Crystal record: LiMgCl2Br (P21/m)

The starting structure is a calculated one from the Alexandria database (agm004998622).

Method
The DFT code relaxed the cell in HSE06, with the DFT code's soft PAW datasets, plane waves to 420 eV, Gaussian smearing of 0.02 eV. That geometry also served for the hybrid HISS+SOC. A copy was also relaxed with r2SCAN.

Computing times, on virtual CPUs of a shared AMD EPYC server
Method | k-points | One run
HSE06 | 4×7×3 | 65 s on 2 CPUs
r2SCAN | 4×7×3 | 44 s on 1 CPU
r2SCAN+rVV10 | 4×7×3 | 33 s on 2 CPUs
HISS+SOC | 3×4×2 | 2.9 min on 2 CPUs
One run is the wall time to compute the 10-atom cell from scratch, at fixed geometry with those k-points, plus any analysis of its bands, orbitals and charges, which differs between methods. Semilocal runs correct the energies, forces and stresses of HISS+SOC for a coarse k-mesh, and a single run's time leaves them out.

The formation energy's elemental references include the Br2 molecule. HISS is a doubly range-separated hybrid on PBE, with exact exchange only at middle range.

Structure
data_LiMgCl2Br
_symmetry_space_group_name_H-M 'P21/m'
_symmetry_Int_Tables_number 11
_cell_length_a 6.556
_cell_length_b 3.813
_cell_length_c 9.502
_cell_angle_alpha 90
_cell_angle_beta 104.76
_cell_angle_gamma 90
loop_
_atom_site_label
_atom_site_fract_x
_atom_site_fract_y
_atom_site_fract_z
Li1 0.177 0.75 0.4455
Mg1 0.627 0.25 0.1654
Cl1 0.0208 0.75 0.661
Cl2 0.7218 0.75 0.0203
Br1 0.4942 0.25 0.6726

Li has 1 Br at 2.67 and 3 Cl at 2.38 to 2.51 Å; Mg has 2 Br at 2.69 and 4 Cl at 2.47 to 2.52 Å.

Properties
Property | HSE06 | r2SCAN | HISS+SOC
Band gap (eV) | 6.15 | 5.79 | 6.67
Formation energy (eV/atom) | −1.880 | −2.013 | n/a
Volume per atom (Å³) | 22.97 | 22.53 | n/a
Harmonic-mean electron mass (m_e) | n/a | 0.382 | 0.374
Harmonic-mean hole mass (m_e) | n/a | n/a | 1.31

In HSE06 the gap is nearly direct. rVV10 in a DFT program disagrees on the harmonic-mean hole mass, giving 2.99 m_e.

Stability
At 0 K, PBEsol in a DFT program finds no imaginary vibration at the zone centre.